Crystal record: Cs3TlCl4 (I4/mmm)

Cs3TlCl4 was built from Rb3TlCl4 (I4/mmm) by replacing Rb by Cs.

How was it computed?
We optimised the atoms and lattice with plane-wave r2SCAN in our DFT code, keeping the symmetry. We then ran the hybrid HSE06 (our DFT code) and the hybrid DSH+SOC (our DFT code) on the result. For comparison we relaxed it with PBEsol (our DFT code).

Computing times, on virtual CPUs of a shared AMD EPYC server
Method | k-points | One run
r2SCAN (our DFT code) | 5×5×5 | 65 s on 1 CPU
PBEsol (our DFT code) | 5×5×5 | 33 s on 1 CPU
r2SCAN+D3(BJ)-ATM (our DFT code) | 5×5×5 | 38 s on 1 CPU
TASK (VASP) | 5×5×5 | not given
HSE06 (our DFT code) | 3×3×3 | 74 s on 1 CPU
DSH+SOC (our DFT code) | 3×3×3 | 7.3 min on 4 CPUs
HSE06+BSE (VASP) | 5×5×5 | not given
One run is the wall time to compute the 8-atom cell from scratch, at fixed geometry with those k-points, plus any analysis of its bands, orbitals and charges, which differs between methods. One run of DSH+SOC (our DFT code) leaves out the run for its permittivity. The time of a method with +BSE in its name includes its semilocal bands and screening, but not the run whose gap it borrows.

DSH is the doubly screened hybrid on PBE, with full exact exchange at short range, a share 1/ε∞ at long range, and a range that follows from the valence electrons' density. By the cell's electronic permittivity in r2SCAN, 1/ε∞ is 37.7%.

Where are the atoms?
The crystal is tetragonal (I4/mmm). Its primitive cell in fractional coordinates:
a, b, c = 8.404, 8.404, 8.404 Å; α, β, γ = 131.71°, 131.71°, 70.69°
Cl 0.5 0 0.5
Cl 0 0.5 0.5
Cl 0.2652 0.2652 0
Cl 0.7348 0.7348 0
Cs 0 0 0
Cs 0.75 0.25 0.5
Cs 0.25 0.75 0.5
Tl 0.5 0.5 0

Cs has 6 Cl at 3.43 to 3.64 Å; Tl has 6 Cl at 3.22 to 3.44 Å.

What does the calculation predict?
Property | Method and value
Band gap (eV) | r2SCAN gives 4.41, HSE06 gives 4.97, PBEsol gives 3.87, DSH+SOC gives 6.10
Formation energy (eV/atom) | r2SCAN gives −1.968, PBEsol gives −1.753
Volume per atom (Å³) | r2SCAN gives 40.50, PBEsol gives 38.60
Bulk modulus (GPa) | PBEsol gives 16
Harmonic-mean electron mass (m_e) | r2SCAN gives 0.831, PBEsol gives 0.753
Harmonic-mean hole mass (m_e) | r2SCAN gives 0.93, PBEsol gives 0.81

In r2SCAN the gap is nearly direct; the valence edge is mainly Cl p and Tl s; the conduction edge is mainly Tl p. Excitons were added by the Bethe-Salpeter equation (HSE06+BSE, in VASP), on PBEsol bands moved rigidly to the gap of HSE06. In tests, such excitons' binding energies lay up to 35% above those of published calculations. The ions are held still. In a polar crystal their screening weakens the real binding, at times severalfold if it is well under 1 eV. The equation's k-mesh and limited bands can put its refractive index 5% off, or 10% near the absorption edge. HSE06's gap is often 1 to 3 eV too narrow in a wide-gap crystal, and about 1 eV in a thin film, which puts the excitons too low by as much, and an index up to 15% too high. In HSE06+BSE, the lowest direct exciton's binding energy is 1.21 eV, the lowest bright exciton's energy is 3.76 eV and the mean refractive index at 589 nm is 1.87. The binding energy counts from the smallest direct gap, and that exciton is bright.

What is known of its stability?
At 0 K, r2SCAN finds it unstable, with imaginary vibration at the zone centre (down to 57i cm⁻¹).